Relaxed structures: Si4GeC3

In Si4GeC3, one Ge atom in 4 was replaced by P or As. All runs used one cell of 32 atoms, in which the atoms and the lattice relaxed.

P substituting for Ge in Si4GeC3 (P-43m), 1 in 4, relaxed in r2SCAN (VASP):
{"group": "I-43m", "cell": {"a": 9.27}, "sites": [["C", "24g", 0.0001, 0.2477, 0.2477], ["Ge", "6b", 0, 0, 0.5], ["P", "2a", 0, 0, 0], ["Si", "8c", 0.1359, 0.1359, 0.1359], ["Si", "24g", 0.1373, 0.1373, 0.6375]]}

As substituting for Ge in Si4GeC3 (P-43m), 1 in 4, relaxed in r2SCAN (VASP):
{"group": "I-43m", "cell": {"a": 9.3}, "sites": [["As", "2a", 0, 0, 0], ["C", "24g", 0.0003, 0.2487, 0.2487], ["Ge", "6b", 0, 0, 0.5], ["Si", "8c", 0.139, 0.139, 0.139], ["Si", "24g", 0.1367, 0.1367, 0.6373]]}
